Crystal record: YFeNiSi2 (I-4m2)

The starting structure is that of YCo2Si2 (I4/mmm), with Co replaced by equal parts of Fe and Ni in one ordered arrangement.

The geometry is from PBEsol (VASP, 450 eV cutoff) under symmetry constraints. Values from the machine-learned potential PET-OMat-S follow a separate relaxation.

Computing times, on virtual CPUs of a shared server
Method | k-points | One run
PBEsol (VASP) | 9×9×9 | 2.4 min on 1 CPU
PET-OMat-S | n/a | under 1 s on 1 CPU
One run is the wall time to compute the 5-atom cell from scratch, at fixed geometry with those k-points, plus any analysis of its bands, orbitals and charges, which differs between methods.

The density of states is a broadened average over interpolated bands, and can be 20% or more from the value at the Fermi level itself. The properties listed below are for a state with no moment on Fe or Ni.

Formation energy (eV/atom): PBEsol gives −0.841, PET-OMat-S gives −0.767
Volume per atom (Å³): PBEsol gives 14.41, PET-OMat-S gives 14.80
Bulk modulus (GPa): PBEsol gives 155, PET-OMat-S gives 141
Density of states at E_F (states/eV per atom): PBEsol gives 0.61
Shear modulus (GPa): PBEsol gives 97, PET-OMat-S gives 91
Debye temperature from elasticity (K): PBEsol gives 546, PET-OMat-S gives 532
Highest phonon at Γ (cm⁻¹): PBEsol gives 416, PET-OMat-S gives 407

It has no band gap in PBEsol.

A sample of this composition has been made, with a cell that fits I4/mmm (Felner et al., 2013).

At 0 K, PBEsol finds no imaginary vibration at the zone centre.

data_YFeNiSi2
_symmetry_space_group_name_H-M 'I-4m2'
_symmetry_Int_Tables_number 119
_cell_length_a 3.85
_cell_length_b 3.85
_cell_length_c 9.722
_cell_angle_alpha 90
_cell_angle_beta 90
_cell_angle_gamma 90
loop_
_atom_site_label
_atom_site_fract_x
_atom_site_fract_y
_atom_site_fract_z
Si1 0 0 0.3729
Fe1 0 0.5 0.25
Ni1 0.5 0 0.25
Y1 0 0 0